Tetragonal TaNbC2 from first principles

The starting structure is that of TaC (Fm-3m), with 1/2 of the Ta replaced by Nb in one ordered arrangement.

r2SCAN: meta-GGA DFT (our DFT code), gave the structure
PBEsol: plane-wave DFT (our DFT code), relaxed for itself

Computing times, on virtual CPUs of a shared AMD EPYC server
Method | k-points | One run
r2SCAN (our DFT code) | 12×12×12 | 67 s on 1 CPU
r2SCAN (VASP) | 12×12×12 | not given
PBEsol (our DFT code) | 12×12×12 | 45 s on 1 CPU
r2SCAN+rVV10 (VASP) | 12×12×12 | not given
HSE06 (our DFT code) | 10×10×10 | 47 s on 8 CPUs
PBEsol+DMFT (w2dynamics) | 12×12×12 | not given
One run is the wall time to compute the 8-atom cell from scratch, at fixed geometry with those k-points, plus any analysis of its bands, orbitals and charges, which differs between methods. DMFT's k-points and times are for primitive cells, which can have fewer atoms, and one run covers its bands and all the iterations of its loop.

The formation energy's elemental references include diamond-cubic C. The resistivity is only the part that phonons cause in a perfect, ordered crystal, by the Boltzmann equation with harmonic phonons and no thermal expansion. In tests, half of 74 compounds measured 1.1 to 2 times r2SCAN's value, or 1.2 to 2.1 times PBEsol's, in part from their defects. A quarter measured more, carbides often several times as much, and a few about a third less than was computed. Spin-orbit coupling is left out, and can matter with Ta: in tests with Ta, W, Re, Ir and Pt, leaving it out put the resistivity 4 to 36% low. The mean over directions is the inverse of the mean conductivity, and is near a polycrystal's value.

The crystal is tetragonal (I41/amd). Its primitive cell in POSCAR format:
TaNbC2
1.0
-2.2363 2.2363 4.4718
2.2363 -2.2363 4.4718
2.2363 2.2363 -4.4718
C Nb Ta
4 2 2
Direct
0.4979 0.9979 0.5
0.0021 0.5021 0.5
0.7479 0.7479 0
0.2521 0.2521 0
0.75 0.25 0.5
0 0 0
0.25 0.75 0.5
0.5 0.5 0

Property | r2SCAN | PBEsol
Formation energy (eV/atom) | −0.720 | −0.662
Volume per atom (Å³) | 11.18 | 10.98
Resistivity from phonons at 300 K (mean over directions), in μΩ cm | n/a | 18.0
Bulk modulus (GPa) | n/a | 333

It has no band gap in r2SCAN, and the states at the Fermi level are mainly Nb d and Ta d. It has none in HSE06 either. Dynamical mean-field theory (PBEsol+DMFT in w2dynamics; U = 3 eV and J = 0.48 eV on Nb d) describes the paramagnet at 600 K. Such results depend on U and J. The paramagnet is a Fermi liquid. It has a mass enhancement of 1.0 and no large unscreened d moment.

A sample of this composition has been made, with a cell that fits Fm-3m (Demirskyi et al., 2022).

At 0 K, PBEsol finds no imaginary vibration in a supercell of 512 atoms.